Relaxed structures: CrFeN2

The amount of S in CrFeN2 was varied, by putting it in place of one N atom (next to 1 Cr and 3 Fe) in cells of 36, 16 and 8 atoms. In each cell the atoms and the lattice relaxed.

CrFeN2 (P3m1), spin-polarized, relaxed in WC (Quantum ESPRESSO):
{"group": "P3m1", "cell": {"a": 2.971, "c": 5.061}, "sites": [["Cr", "1a", 0, 0, 0.9822], ["Fe", "1c", "2/3", "1/3", 0.5063], ["N", "1a", 0, 0, 0.6169], ["N", "1c", "2/3", "1/3", 0.1386]]}

S substituting for N (next to 1 Cr and 3 Fe) in CrFeN2 (P3m1), 5.56% S, spin-polarized, relaxed in PBE (VASP):
{"group": "R3m", "cell": {"a": 9.151, "c": 15.223}, "sites": [["Cr", "3a", 0, 0, 0.3764], ["Cr", "3a", 0, 0, 0.6479], ["Cr", "3a", 0, 0, 0.984], ["Cr", "18c", 0.0091, 0.338, 0.6678], ["Fe", "9b", 0.0693, 0.5346, 0.8298], ["Fe", "9b", 0.1055, 0.5527, 0.1614], ["Fe", "9b", 0.1075, 0.5538, 0.5006], ["N", "3a", 0, 0, 0.5235], ["N", "3a", 0, 0, 0.8615], ["N", "9b", 0.1008, 0.5504, 0.0384], ["N", "9b", 0.1038, 0.2077, 0.0442], ["N", "9b", 0.1047, 0.2093, 0.7094], ["N", "18c", 0.0089, 0.3387, 0.5446], ["S", "3a", 0, 0, 0.2129]]}

S substituting for N (next to 1 Cr and 3 Fe) in CrFeN2 (P3m1), 12.5% S, spin-polarized, relaxed in PBE (VASP):
16
Lattice="-1.4845 -2.7144 -4.9827 1.6085 2.6428 -4.9827 3.1246 -5.3755 -0.0726" pbc="T T T"
Fe 1.449 -4.408 -7.707
Fe 0.275 -2.117 -7.538
N 1.774 -2.868 -6.794
S 0.093 -0.054 -6.776
Cr 1.544 -2.628 -4.93
Cr 3.048 -0.024 -4.93
N 1.534 -4.457 -4.465
N 3.263 -1.884 -4.529
Cr 3.148 -5.389 -4.353
N -0.091 -1.887 -4.388
N 1.588 1.022 -4.388
Fe 1.437 -4.401 -2.584
Fe 0.363 -1.823 -2.556
N 3.126 -5.376 -2.305
N 1.762 -2.745 -1.811
Cr 3.111 -5.368 -0.429

S substituting for N (next to 1 Cr and 3 Fe) in CrFeN2 (P3m1), 25% S, spin-polarized, relaxed in PBE (VASP):
8
Lattice="3.2109 0 0 -1.6055 2.7807 0 0 0 9.8602" pbc="T T T"
N 1.605 0.927 0.264
Fe 1.605 0.927 2.124
S 0 0 3.225
Cr 0 0 5.621
N 1.605 0.927 5.564
Fe 1.605 0.927 7.441
N 0 0 7.838
Cr 0 0 9.768

S substituting for N (next to 1 Cr and 3 Fe) in CrFeN2 (P3m1), 25% S, spin-polarized, relaxed in WC (Quantum ESPRESSO):
8
Lattice="3.2059 0 0 -1.603 2.7764 0 0 0 9.4305" pbc="T T T"
Cr 0 0 0.012
N 1.603 0.925 0.128
Fe 1.603 0.925 1.963
S 0 0 3.047
N 1.603 0.925 5.331
Cr 0 0 5.422
Fe 1.603 0.925 7.182
N 0 0 7.507
